Relaxed structures: In4SiGe3O14

In In4SiGe3O14, every In atom was replaced by Al, Ga or Lu. Each began in the structure of In4SiGe3O14, and the atoms and the lattice relaxed within its symmetry.

In4SiGe3O14 (R-3m), relaxed in r2SCAN+D3(BJ):
{"group": "R-3m", "cell": {"a": 6.842, "c": 16.575}, "sites": [["Ge", "9d", 0, 0.5, 0.5], ["In", "3b", 0, 0, 0.5], ["In", "9e", 0, 0.5, 0], ["O", "6c", 0, 0, 0.3737], ["O", "18h", 0.0609, 0.5304, 0.863], ["O", "18h", 0.0773, 0.5387, 0.6095], ["Si", "3a", 0, 0, 0]]}

Al4SiGe3O14 (R-3m), unstable to distortion according to a learned potential, relaxed in PBEsol:
{"group": "R-3m", "cell": {"a": 6.617, "c": 15.778}, "sites": [["Al", "3b", 0, 0, 0.5], ["Al", "9e", 0, 0.5, 0], ["Ge", "9d", 0, 0.5, 0.5], ["O", "6c", 0, 0, 0.3702], ["O", "18h", 0.0437, 0.5218, 0.8707], ["O", "18h", 0.0715, 0.5357, 0.6114], ["Si", "3a", 0, 0, 0]]}

Al4SiGe3O14 (R-3m), unstable to distortion according to a learned potential, relaxed in r2SCAN+D3(BJ):
{"group": "R-3m", "cell": {"a": 6.593, "c": 15.663}, "sites": [["Al", "3b", 0, 0, 0.5], ["Al", "9e", 0, 0.5, 0], ["Ge", "9d", 0, 0.5, 0.5], ["O", "6c", 0, 0, 0.3701], ["O", "18h", 0.0447, 0.5224, 0.8707], ["O", "18h", 0.0728, 0.5364, 0.611], ["Si", "3a", 0, 0, 0]]}

Ga4SiGe3O14 (R-3m), unstable to distortion according to a learned potential, relaxed in PBEsol:
{"group": "R-3m", "cell": {"a": 6.732, "c": 15.863}, "sites": [["Ga", "3b", 0, 0, 0.5], ["Ga", "9e", 0, 0.5, 0], ["Ge", "9d", 0, 0.5, 0.5], ["O", "6c", 0, 0, 0.3717], ["O", "18h", 0.0497, 0.5248, 0.8696], ["O", "18h", 0.0759, 0.5379, 0.6104], ["Si", "3a", 0, 0, 0]]}

Ga4SiGe3O14 (R-3m), unstable to distortion according to a learned potential, relaxed in r2SCAN+D3(BJ):
{"group": "R-3m", "cell": {"a": 6.703, "c": 15.757}, "sites": [["Ga", "3b", 0, 0, 0.5], ["Ga", "9e", 0, 0.5, 0], ["Ge", "9d", 0, 0.5, 0.5], ["O", "6c", 0, 0, 0.3717], ["O", "18h", 0.0506, 0.5253, 0.8695], ["O", "18h", 0.0768, 0.5384, 0.6101], ["Si", "3a", 0, 0, 0]]}

Lu4SiGe3O14 (R-3m), relaxed in PBEsol:
{"group": "R-3m", "cell": {"a": 6.886, "c": 16.873}, "sites": [["Ge", "9e", 0, 0.5, 0], ["Lu", "3a", 0, 0, 0], ["Lu", "9d", 0, 0.5, 0.5], ["O", "6c", 0, 0, 0.1254], ["O", "18h", 0.0603, 0.5302, 0.362], ["O", "18h", 0.0743, 0.5372, 0.1103], ["Si", "3b", 0, 0, 0.5]]}

Lu4SiGe3O14 (R-3m), relaxed in r2SCAN+D3(BJ):
{"group": "R-3m", "cell": {"a": 6.871, "c": 16.826}, "sites": [["Ge", "9d", 0, 0.5, 0.5], ["Lu", "3b", 0, 0, 0.5], ["Lu", "9e", 0, 0.5, 0], ["O", "6c", 0, 0, 0.3746], ["O", "18h", 0.062, 0.531, 0.8616], ["O", "18h", 0.0755, 0.5377, 0.6099], ["Si", "3a", 0, 0, 0]]}

Ga4SiGe3O14 (R-3m), held on the lattice of In4SiGe3O14, relaxed in r2SCAN:
{"group": "R-3m", "cell": {"a": 6.859, "c": 16.606}, "sites": [["Ga", "3b", 0, 0, 0.5], ["Ga", "9e", 0, 0.5, 0], ["Ge", "9d", 0, 0.5, 0.5], ["O", "6c", 0, 0, 0.3716], ["O", "18h", 0.0526, 0.5263, 0.868], ["O", "18h", 0.0776, 0.5388, 0.6094], ["Si", "3a", 0, 0, 0]]}

Ga4SiGe3O14 (R-3m), held on the lattice of In4SiGe3O14, relaxed in PBEsol:
{"group": "R-3m", "cell": {"a": 6.874, "c": 16.645}, "sites": [["Ga", "3b", 0, 0, 0.5], ["Ga", "9e", 0, 0.5, 0], ["Ge", "9d", 0, 0.5, 0.5], ["O", "6c", 0, 0, 0.3716], ["O", "18h", 0.0513, 0.5257, 0.8683], ["O", "18h", 0.0767, 0.5384, 0.6098], ["Si", "3a", 0, 0, 0]]}

Ga4SiGe3O14 (R-3m), held on the lattice of In4SiGe3O14, relaxed in r2SCAN+D3(BJ):
{"group": "R-3m", "cell": {"a": 6.842, "c": 16.574}, "sites": [["Ga", "3b", 0, 0, 0.5], ["Ga", "9e", 0, 0.5, 0], ["Ge", "9d", 0, 0.5, 0.5], ["O", "6c", 0, 0, 0.3715], ["O", "18h", 0.0522, 0.5261, 0.8681], ["O", "18h", 0.0774, 0.5387, 0.6095], ["Si", "3a", 0, 0, 0]]}
